Orthorhombic Mg4SiGe3 from first principles

This crystal was modelled from Sn4SiGe3 (Pm; itself made from Ge by substitution) by replacing Sn by Mg.

The geometry is from PBE (VASP, 500 eV cutoff) under symmetry constraints. Values from the machine-learned potential PET-OMat-S follow a separate relaxation.

Computing times, on virtual CPUs of a shared server
Method | k-points | One run
PBE (VASP) | 5×8×5 | 1.8 min on 1 CPU
PET-OMat-S | n/a | under 1 s on 1 CPU
One run is the wall time to compute the 8-atom cell from scratch, at fixed geometry with those k-points, plus any analysis of its bands, orbitals and charges, which differs between methods.

An atom moved by 1.9 Å as the cell relaxed, so its bonds may not be those that it was built with. The cell's proportions changed by 32% as it relaxed. The density of states is a broadened average over interpolated bands, and can be 20% or more from the value at the Fermi level itself.

The crystal is orthorhombic, Amm2 (No. 38), with a = 4.333 Å, b = 7.912 Å, c = 9.075 Å. Its sites are Si 2a (0, 0, 0.546); Ge 4e (1/2, 0.242, 0.490), 2b (1/2, 0, 0.189); Mg 2b (1/2, 0, 0.740), 2a (0, 0, 0.987), 4d (0, 0.203, 0.279).

Property | Method and value
Formation energy (eV/atom) | PBE gives 0.009, PET-OMat-S gives 0.002
Volume per atom (Å³) | PBE gives 19.44, PET-OMat-S gives 19.50
Bulk modulus (GPa) | PET-OMat-S gives 48
Density of states at E_F (states/eV per atom) | PBE gives 0.37

It has no band gap in PBE.

At 0 K, PET-OMat-S finds a vibration that is very soft or unstable.